Relaxed structures: MgB2

Hydrostatic pressure was applied to MgB2. The atoms and the lattice relaxed at each pressure.

MgB2 (P6/mmm), at 5 GPa, relaxed in PBEsol (our DFT code):
{"group": "P6/mmm", "cell": {"a": 3.035, "c": 3.455}, "sites": [["B", "2d", "1/3", "2/3", 0.5], ["Mg", "1a", 0, 0, 0]]}

MgB2 (P6/mmm), at 5 GPa, relaxed in LDA (VASP):
{"group": "P6/mmm", "cell": {"a": 3.013, "c": 3.419}, "sites": [["B", "2d", "1/3", "2/3", 0.5], ["Mg", "1a", 0, 0, 0]]}

MgB2 (P6/mmm), at 5 GPa, relaxed in r2SCAN (our DFT code):
{"group": "P6/mmm", "cell": {"a": 3.04, "c": 3.468}, "sites": [["B", "2d", "1/3", "2/3", 0.5], ["Mg", "1a", 0, 0, 0]]}

MgB2 (P6/mmm), at 5 GPa, relaxed in WC (SIESTA):
{"group": "P6/mmm", "cell": {"a": 3.063, "c": 3.47}, "sites": [["B", "2d", "1/3", "2/3", 0.5], ["Mg", "1a", 0, 0, 0]]}

MgB2 (P6/mmm), at 10 GPa, relaxed in PBEsol (our DFT code):
{"group": "P6/mmm", "cell": {"a": 3.012, "c": 3.407}, "sites": [["B", "2d", "1/3", "2/3", 0.5], ["Mg", "1a", 0, 0, 0]]}

MgB2 (P6/mmm), at 10 GPa, relaxed in LDA (VASP):
{"group": "P6/mmm", "cell": {"a": 2.992, "c": 3.372}, "sites": [["B", "2d", "1/3", "2/3", 0.5], ["Mg", "1a", 0, 0, 0]]}

MgB2 (P6/mmm), at 10 GPa, relaxed in r2SCAN (our DFT code):
{"group": "P6/mmm", "cell": {"a": 3.017, "c": 3.423}, "sites": [["B", "2d", "1/3", "2/3", 0.5], ["Mg", "1a", 0, 0, 0]]}

MgB2 (P6/mmm), at 10 GPa, relaxed in WC (SIESTA):
{"group": "P6/mmm", "cell": {"a": 3.041, "c": 3.422}, "sites": [["B", "2d", "1/3", "2/3", 0.5], ["Mg", "1a", 0, 0, 0]]}

MgB2 (P6/mmm), at 20 GPa, relaxed in PBEsol (our DFT code):
{"group": "P6/mmm", "cell": {"a": 2.974, "c": 3.322}, "sites": [["B", "2d", "1/3", "2/3", 0.5], ["Mg", "1a", 0, 0, 0]]}

MgB2 (P6/mmm), at 20 GPa, relaxed in LDA (VASP):
{"group": "P6/mmm", "cell": {"a": 2.956, "c": 3.291}, "sites": [["B", "2d", "1/3", "2/3", 0.5], ["Mg", "1a", 0, 0, 0]]}

MgB2 (P6/mmm), at 20 GPa, relaxed in r2SCAN (our DFT code):
{"group": "P6/mmm", "cell": {"a": 2.978, "c": 3.341}, "sites": [["B", "2d", "1/3", "2/3", 0.5], ["Mg", "1a", 0, 0, 0]]}

MgB2 (P6/mmm), at 20 GPa, relaxed in WC (SIESTA):
{"group": "P6/mmm", "cell": {"a": 3.003, "c": 3.339}, "sites": [["B", "2d", "1/3", "2/3", 0.5], ["Mg", "1a", 0, 0, 0]]}
